Trigonal Ni6WO12 from first principles

The starting structure is that of In6WO12 (R-3), with In replaced by Ni.

Method
VASP relaxed the atoms and the lattice in PBE+U, with PBE PAW potentials (O, Ni_pv, W_sv), a 520 eV cutoff, Gaussian smearing of 0.05 eV, U = 6.2 eV on Ni d, U = 6.2 eV on W d and 4×4×4 k-points along the computed cell's own vectors. r2SCAN was run once at that geometry, with no U, from the same starting spins. The spins are collinear and spin–orbit coupling is left out, so no moment has an orbital part. An atom's moment is the part within a sphere round it, so the atoms' moments needn't add up to the cell's. In a test, such moments on V to Ni lay typically 0.2 to 0.4 μB from measured ordered moments. In a test, a search of spin orders like the one below ended with antiparallel spins for three in four known antiferromagnets, and with parallel ones for seven in eight ferromagnets.

Computing times, on virtual CPUs of a shared Intel Xeon server
Method | k-points | Work | Runs | Total CPU time
PBE+U (VASP) | 4×4×4 | 1 cell of 19 atoms, relaxed | 20 | 18 h
r2SCAN (VASP) | 4×4×4 | 1 cell of 19 atoms, fixed geometry | 1 | 34 min
A total includes any relaxation, mostly from another method's geometry, and further runs for band edges, spin states, other properties or references, whose cells and meshes can differ.

In a metal, r2SCAN tends to overstate moments. The PBE+U formation energy is against the pure elements, each relaxed by the same method but with no U on Ni or W. It includes the fitted corrections of Wang et al. (2021) that the Materials Project uses: −0.687 eV for each O, −2.541 eV for each Ni and −4.438 eV for each W. In a test on known compounds, such values lay typically 0.05 eV per atom from measured enthalpies, and over 0.18 in one case of ten. It doesn't show whether the crystal is stable against other compounds.

Structure
The crystal is trigonal (R-3). Its 19-atom cell in extended XYZ format, in Å:
19
Lattice="4.5622 2.634 2.7067 -4.5622 2.634 2.7067 0 -5.2679 2.7067" pbc="T T T"
O -0.85 -1.672 4.938
O -1.023 1.572 4.938
O 1.872 0.1 4.938
O 0.85 1.672 3.183
O 1.023 -1.572 3.183
O -1.872 -0.1 3.183
O 3.8 1.198 3.756
O 2.938 -2.691 4.364
O 0.862 3.89 4.364
O -3.8 -1.198 4.364
O -2.938 2.691 3.756
O -0.862 -3.89 3.756
Ni -0.891 -1.865 2.939
Ni -1.17 1.704 2.939
Ni 2.061 0.161 2.939
Ni 0.891 1.865 5.181
Ni 1.17 -1.704 5.181
Ni -2.061 -0.161 5.181
W 0 0 0

Spin moments in μB, in the same order of atoms:
PBE+U: −0.29 −0.29 −0.29 −0.29 −0.29 −0.29 −0.19 −0.19 −0.19 −0.19 −0.19 −0.19 1.51 1.51 1.51 1.51 1.51 1.51 0.19
r2SCAN: −0.04 −0.04 −0.04 −0.04 −0.04 −0.04 −0.07 −0.07 −0.07 −0.07 −0.07 −0.07 1.08 1.08 1.08 1.08 1.08 1.08 0.13

Results
Net spin moment of the 19-atom cell: PBE+U gives 6.00 μB, r2SCAN gives 6.00 μB
Formation energy: PBE+U gives −1.089 eV/atom
Volume: PBE+U gives 10.27 Å³ per atom

In PBE+U the state given has parallel spins, and no gap or one of under 0.1 eV. Its spins started with sizes of 1 μB on Ni and 0.6 μB on W. The crystal was first relaxed from a start with parallel spins, and two other patterns of signs were then tried at that geometry. The first state is the one given. The nearest other had antiparallel spins that cancel, and lay 102 meV per atom of Ni above it. An order that wasn't tried may lie lower. The same was done from high starting moments on Ni, which ended 97 meV per atom higher, with up to 2.1 μB on Ni. The relaxation kept the symmetry of the atoms and their starting spins. Any distortions of under 0.02 Å were then averaged out.